Crystal record: CaGeIn4Se8 (R3m)

This crystal was built from MgGeIn4S8 (R3m) by replacing Mg by Ca, then replacing S by Se.

We optimised the atoms and lattice with plane-wave r2SCAN in our DFT code, keeping the symmetry. For comparison we relaxed it with PBEsol (our DFT code) and the machine-learned potential SevenNet-0.

Computing times, on virtual CPUs of a shared AMD EPYC server
Method | k-points | One run
r2SCAN (our DFT code) | 5×5×5 | 2.4 min on 1 CPU
PBEsol (our DFT code) | 5×5×5 | 94 s on 1 CPU
r2SCAN+D3(BJ) (VASP) | 5×5×5 | not given
TM (VASP) | 5×5×5 | not given
HSE06 (our DFT code) | 5×5×5 | 1.8 min on 12 CPUs
SevenNet-0 | n/a | under 1 s on 1 CPU
One run is the wall time to compute the 14-atom cell from scratch, at fixed geometry with those k-points, plus any analysis of its bands, orbitals and charges, which differs between methods.

The density of states is a broadened average over interpolated bands, and can be 20% or more from the value at the Fermi level itself.

Property | r2SCAN | PBEsol | SevenNet-0
Formation energy (eV/atom) | −0.767 | −0.602 | −0.629
Volume per atom (Å³) | 27.80 | 27.22 | 28.94
Bulk modulus (GPa) | n/a | 50 | 40
Density of states within 0.4 eV of E_F (states/eV per atom) | 0.13 | 0.15 | n/a
Shear modulus (GPa) | n/a | 7 | 5
Debye temperature from elasticity (K) | n/a | 133 | 110
Highest phonon at Γ (cm⁻¹) | 245 | 245 | 240

It has no band gap in r2SCAN, and the states at the Fermi level are mainly Se p and Ge s. It has none in HSE06 either.

At 0 K, r2SCAN finds no imaginary vibration at the zone centre.

The crystal is trigonal (R3m). Its primitive cell in POSCAR format:
CaGeIn4Se8
1.0
4.1139 2.3752 6.6381
-4.1139 2.3752 6.6381
0 -4.7504 6.6381
Ca Se Ge In
1 8 1 4
Direct
0.9994 0.9994 0.9994
0.3757 0.3757 0.3757
0.8606 0.8606 0.8606
0.8593 0.4101 0.8593
0.8593 0.8593 0.4101
0.4101 0.8593 0.8593
0.3772 0.8445 0.3772
0.3772 0.3772 0.8445
0.8445 0.3772 0.3772
0.6297 0.6297 0.6297
0.2353 0.2353 0.2353
0.6236 0.114 0.6236
0.6236 0.6236 0.114
0.114 0.6236 0.6236